Monoclinic NbSeSBr2 from first principles

This crystal was derived from NbSe2Br2 (C2/m) by replacing 50% of the Se by S in an ordered pattern.

Our DFT code relaxed the cell in PBE+D3(BJ), with our DFT code's soft PAW datasets, plane waves to 420 eV, Gaussian smearing of 0.02 eV. That geometry also served for G0W0@PBEsol (VASP).

Computing times, on virtual CPUs of a shared Intel Xeon (Granite Rapids) server
Method | k-points | One run
PBE+D3(BJ) (our DFT code) | 5×5×4 | 2.3 min on 1 CPU
SCAN (VASP) | 5×5×4 | not given
HSE06 (VASP) | 3×3×3 | not given
G0W0@PBEsol (VASP) | 2×2×2 | not given
One run is the wall time to compute the 10-atom cell from scratch, at fixed geometry with those k-points, plus any analysis of its bands, orbitals and charges, which differs between methods.

The G0W0@PBEsol k-mesh misses a band edge, which was reached by a step of 0.12 eV along the PBE+D3(BJ) bands. The formation energy's elemental references include the Br2 molecule and the S8 molecule.

Property | Method and value
Band gap (eV) | PBE+D3(BJ) gives 1.04, G0W0@PBEsol gives 1.84
Formation energy (eV/atom) | PBE+D3(BJ) gives −0.952
Volume per atom (Å³) | PBE+D3(BJ) gives 24.47
Bulk modulus (GPa) | PBE+D3(BJ) gives 26

In PBE+D3(BJ) the gap is nearly direct; the valence edge is mainly Nb d; the conduction edge is mainly Se p, Nb d and S p. The machine-learned potential PET-OMAD-S+D3(BJ) disagrees on the volume per atom, giving 22.48 Å³.

At 0 K, PBE+D3(BJ) finds no imaginary vibration at the zone centre. Its PBE+D3(BJ) energy of mixing from NbSe2Br2 and NbS2Br2 in the C2/m structure is +5 meV/atom.

data_NbSeSBr2
_symmetry_space_group_name_H-M 'Cm'
_symmetry_Int_Tables_number 8
_cell_length_a 6.563
_cell_length_b 11.517
_cell_length_c 6.908
_cell_angle_alpha 90
_cell_angle_beta 110.37
_cell_angle_gamma 90
loop_
_atom_site_label
_atom_site_fract_x
_atom_site_fract_y
_atom_site_fract_z
S1 0.1286 0 0.3142
Se1 0.3517 0 0.1446
S2 0.671 0 0.8772
Se2 0.8453 0 0.6621
Br1 0.2291 0.2053 0.7637
Br2 0.273 0.2935 0.2374
Nb1 0.4995 0.374 0.9999